BaGe3Te4 (Pm)

This crystal was derived from BaGe3Se4 (Pm) by replacing Se by Te.

Method
r2SCAN: meta-GGA DFT (VASP), gave the structure
HSE06: hybrid DFT (PySCF), at the r2SCAN geometry
PBEsol: plane-wave DFT (VASP), relaxed for itself
PBEsol+SOC: plane-wave DFT (GPAW), at the r2SCAN geometry

Computing times, on virtual CPUs of a shared Intel Xeon server
Method | k-points | One run
r2SCAN (VASP) | 6×6×2 | not given
r2SCAN (GPAW) | 6×6×2 | 2.4 min on 4 CPUs
PBEsol (VASP) | 6×6×2 | not given
PBEsol+SOC (GPAW) | 6×6×2 | 1.8 min on 2 CPUs
TASK (VASP) | 6×6×2 | not given
HSE06 (PySCF) | 3×4×1 | not given
B3LYP (PySCF) | 3×4×1 | not given
One run is the wall time to compute the 8-atom cell from scratch, at fixed geometry with those k-points, plus any analysis of its bands, orbitals and charges, which differs between methods.

The HSE06 k-mesh misses a band edge, which was reached by a step of 0.46 eV along the r2SCAN bands.

Structure
The crystal is monoclinic (Pm). Its primitive cell in POSCAR format:
BaGe3Te4
1.0
0 -0.5587 4.653
4.3173 0 0
0 12.9518 0.19
Ge Te Ba
3 4 1
Direct
0.2805 0 0.5183
0.5512 0.5 0.2876
0.0704 0.5 0.7609
0.4486 0 0.7747
0.1629 0 0.3035
0.5215 0.5 0.0788
0.9123 0.5 0.553
0.9952 0 0.9853

Ba has 2 Ge at 3.67 and 6 Te at 3.40 to 3.63 Å.

Stability
At 0 K, the machine-learned potential PET-OMat-S finds no imaginary vibration in a supercell of 64 atoms.

Properties
Property | r2SCAN | HSE06 | PBEsol | PBEsol+SOC
Band gap (eV) | 0.69 | 0.84 | 0.51 | 0.42
Formation energy (eV/atom) | −0.500 | n/a | −0.452 | n/a
Volume per atom (Å³) | 32.58 | n/a | 29.97 | n/a
Harmonic-mean electron mass (m_e) | 0.300 | n/a | 0.306 | n/a
Harmonic-mean hole mass (m_e) | 0.36 | n/a | 0.14 | n/a

In r2SCAN the gap is nearly direct; the valence edge is mainly Te p and Ge s. The hybrid B3LYP in the program PySCF disagrees on the band gap, giving 1.40 eV.